Computed properties of TiNbCo2Si2 (P21/m)

This crystal was modelled from TiVCo2Si2 (P21/m; itself made from TiCoSi by substitution) by replacing V by Nb.

We optimised the atoms and lattice with plane-wave PBE in VASP, keeping the symmetry. For comparison we relaxed it with the machine-learned potential PET-OMat-S.

Computing times, on virtual CPUs of a shared server
Method | k-points | One run
PBE (VASP) | 5×9×5 | 3.1 min on 4 CPUs
PET-OMat-S | n/a | under 1 s on 1 CPU
One run is the wall time to compute the 12-atom cell from scratch, at fixed geometry with those k-points, plus any analysis of its bands, orbitals and charges, which differs between methods.

The density of states is a broadened average over interpolated bands, and can be 20% or more from the value at the Fermi level itself. The properties listed below are for a state with no moment on Co.

Property | Method and value
Formation energy (eV/atom) | PBE gives −0.777, PET-OMat-S gives −0.767
Volume per atom (Å³) | PBE gives 13.22, PET-OMat-S gives 13.26
Bulk modulus (GPa) | PET-OMat-S gives 190
Density of states within 0.4 eV of E_F (states/eV per atom) | PBE gives 0.68

It has no band gap in PBE, and the states at the Fermi level are mainly Co d and Ti d.

At 0 K, PET-OMat-S finds no imaginary vibration in a supercell of 24 atoms.

Monoclinic, P21/m (No. 11), with a = 6.189 Å, b = 3.677 Å, c = 6.971 Å, β = 90.0°
Si 2e (0.271, 1/4, 0.886), 2e (0.223, 3/4, 0.382)
Ti 2e (0.018, 1/4, 0.187)
Nb 2e (0.519, 1/4, 0.318)
Co 2e (0.356, 3/4, 0.062), 2e (0.142, 1/4, 0.565)